Crystal record: Nb5Ga (P2/m)

This crystal was modelled from Nb5Ge (Cmmm) by replacing Ge by Ga.

r2SCAN: meta-GGA DFT, gave the structure
HSE06: hybrid DFT, relaxed for itself
PBEsol: plane-wave DFT, relaxed for itself
MACE-MPA-0: machine-learned potential, relaxed for itself

Computing times, on virtual CPUs of a shared Intel Xeon server
Method | k-points | One run
r2SCAN | 9×11×6 | 2.5 min on 1 CPU
PBEsol | 9×11×6 | 1.9 min on 1 CPU
r2SCAN+D3(BJ) | 9×11×6 | 98 s on 1 CPU
HSE06 | 7×9×5 | 96 s on 4 CPUs
HISS | 7×9×5 | 80 s on 4 CPUs
MACE-MPA-0 | n/a | under 1 s on 1 CPU
One run is the wall time to compute the 6-atom cell from scratch, at fixed geometry with those k-points, plus any analysis of its bands, orbitals and charges, which differs between methods.

To within 0.02 Å, the relaxed crystal has the higher symmetry Cmmm. In a test of crystals so near a higher symmetry, about one in twenty had stopped over 1 meV per atom short of its minimum. HSE06 tends to make a metal's bands too wide and its moments too large, so a GGA is often nearer to measurement. The density of states is a broadened average over interpolated bands, and can be 20% or more from the value at the Fermi level itself.

The crystal is monoclinic (P2/m). Its primitive cell in POSCAR format:
Nb5Ga
1.0
4.4696 0 -0.0026
0 3.4422 0
-2.2309 0 6.8186
Ga Nb
1 5
Direct
0.5 0.5 0
0 0 0
0.6686 0 0.3368
0.3314 0 0.6632
0.8399 0.5 0.68
0.1601 0.5 0.32

At 0 K, r2SCAN finds no imaginary vibration at the zone centre.

Property | Method and value
Formation energy (eV/atom) | r2SCAN gives −0.153, HSE06 gives −0.172, PBEsol gives −0.135, MACE-MPA-0 gives −0.127
Volume per atom (Å³) | r2SCAN gives 17.48, HSE06 gives 17.33, PBEsol gives 17.03, MACE-MPA-0 gives 17.62
Bulk modulus (GPa) | HSE06 gives 177, PBEsol gives 177, MACE-MPA-0 gives 177
Density of states at E_F (states/eV per atom) | r2SCAN gives 0.84, HSE06 gives 0.72, PBEsol gives 0.85
Shear modulus (GPa) | HSE06 gives 56, PBEsol gives 56, MACE-MPA-0 gives 45
Debye temperature from elasticity (K) | HSE06 gives 332, PBEsol gives 331, MACE-MPA-0 gives 300

It has no band gap in r2SCAN, and the states at the Fermi level are mainly Nb d. It has none in HSE06 or HISS either.